Crystal record: Zr2Cu2GeSiAs2 (P-4m2)

The starting structure is a calculated one from the Open Quantum Materials Database.

r2SCAN: meta-GGA DFT (our DFT code), gave the structure
PBEsol: plane-wave DFT (our DFT code), relaxed for itself
PET-MAD-S 1.6: machine-learned potential, relaxed for itself

Computing times, on virtual CPUs of a shared Intel Xeon server
Method | k-points | One run
r2SCAN (our DFT code) | 10×10×4 | 3.2 min on 1 CPU
PBEsol (our DFT code) | 10×10×4 | 2 min on 1 CPU
OFR2 (VASP) | 10×10×4 | not given
r2SCAN+D3(BJ) (our DFT code) | 10×10×4 | 81 s on 1 CPU
HSE06 (our DFT code) | 8×8×3 | 2.3 min on 4 CPUs
MN12-SX (VASP) | 8×8×4 | not given
PET-MAD-S 1.6 | n/a | under 1 s on 1 CPU
One run is the wall time to compute the 8-atom cell from scratch, at fixed geometry with those k-points, plus any analysis of its bands, orbitals and charges, which differs between methods. MN12-SX (VASP) takes its exact exchange from every second k-point along each axis.

The resistivity is only the part that phonons cause in a perfect, ordered crystal, by the Boltzmann equation with harmonic phonons and no thermal expansion. In tests, half of 74 compounds measured 1.1 to 2 times r2SCAN's value, or 1.2 to 2.1 times PBEsol's, in part from their defects. A quarter measured more, carbides often several times as much, and a few about a third less than was computed. The mean over directions is the inverse of the mean conductivity, and is near a polycrystal's value.

The crystal is tetragonal (P-4m2). Its primitive cell in extended XYZ format, in Å:
8
Lattice="3.6797 0 0 0 3.6797 0 0 0 9.6912" pbc="T T T"
Si 0 0 4.846
Cu 0 0 0
Cu 1.84 1.84 0
Ge 1.84 1.84 4.846
As 0 1.84 7.998
As 1.84 0 1.693
Zr 0 1.84 2.676
Zr 1.84 0 7.015

Property | Method and value
Formation energy (eV/atom) | r2SCAN gives −0.674, PBEsol gives −0.678, PET-MAD-S 1.6 gives −0.668
Volume per atom (Å³) | r2SCAN gives 16.40, PBEsol gives 15.93, PET-MAD-S 1.6 gives 16.46
Resistivity from phonons at 300 K (mean over directions), in μΩ cm | r2SCAN gives 17.7, PBEsol gives 17.8
Bulk modulus (GPa) | PBEsol gives 136, PET-MAD-S 1.6 gives 108

It has no band gap in r2SCAN. It has none in HSE06 or MN12-SX either.

At 0 K, r2SCAN finds no imaginary vibration in a supercell of 256 atoms.